Computed properties of Ta2Nb4MoWN8 (Fmm2)

This crystal was derived from TaNb2MoN4 (Pmm2; itself made from NbN by substitution) by replacing 50% of the Mo by W in an ordered pattern.

Method
PBEsol: plane-wave DFT, gave the structure
PET-OMat-S: machine-learned potential, relaxed for itself

Computing times, on virtual CPUs of a shared Intel Xeon (Granite Rapids) server
Method | k-points | One run
PBEsol | 7×7×7 | 4.8 min on 1 CPU
r2SCAN+SOC | 7×7×7 | 10 min on 4 CPUs
PET-OMat-S | n/a | under 1 s on 1 CPU
One run is the wall time to compute the 16-atom cell from scratch, at fixed geometry with those k-points, plus any analysis of its bands, orbitals and charges, which differs between methods.

The density of states is a broadened average over interpolated bands, and can be 20% or more from the value at the Fermi level itself.

Structure
The crystal is orthorhombic, Fmm2 (No. 42), with a = 5.879 Å, b = 11.036 Å, c = 10.159 Å. Its sites are N 8c (0, 0.3780, 0.2481), 8c (0, 0.1233, 0.2500), 16e (0.253, 0.1222, 0.0009); Nb 8b (1/4, 1/4, 0.1668), 8c (0, 0.2515, 0.4165); W 4a (0, 0, 0.5824); Mo 4a (0, 0, 0.0829); Ta 8d (0.249, 0, 0.3341).

Properties
Method | Formation energy (eV/atom) | Volume per atom (Å³) | Bulk modulus (GPa) | Density of states within 0.4 eV of E_F (states/eV per atom)
PBEsol | −1.045 | 10.30 | n/a | 0.25
PET-OMat-S | −0.853 | 10.67 | 340 | n/a

It has no band gap in PBEsol, and the states at the Fermi level are mainly Nb d and Mo d.

Stability
At 0 K, PET-OMat-S finds no imaginary vibration at the zone centre.